Relaxed structures: CaH2O2

The amount of F in a sheet of CaH2O2 was varied, by putting it in place of one O atom in cells of 35, 20 and 10 atoms. In each cell the atoms and the in-plane lattice relaxed.

A sheet of CaH2O2, relaxed in PBE (VASP):
5
Lattice="3.6294 0 0 -1.8147 3.1432 0 0 0 17.2431" pbc="T T F"
H 0 2.095 6.513
O 0 2.095 7.482
Ca 0 0 8.622
O 1.815 1.048 9.761
H 1.815 1.048 10.73

F substituting for O in a sheet of CaH2O2, 12.5% F, spin-polarized, relaxed in PBE (VASP):
20
Lattice="7.2431 0 0 -3.6216 6.2727 0 0 0 17.2431" pbc="T T F"
H -0.01 2.096 6.43
H 3.631 2.096 6.43
H -1.811 5.216 6.43
H 1.811 5.227 6.428
O -0.006 2.095 7.399
O 3.628 2.095 7.399
O -1.811 5.22 7.399
O 1.811 5.227 7.397
Ca 0 0 8.539
Ca 3.622 0 8.539
Ca -1.811 3.136 8.549
Ca 1.811 3.137 8.539
F 1.811 1.045 9.553
O 5.432 1.041 9.674
O 0.004 4.184 9.674
O 3.618 4.184 9.674
H 5.432 1.033 10.644
H 0.01 4.188 10.644
H 3.611 4.188 10.644
H 1.811 1.045 12.445
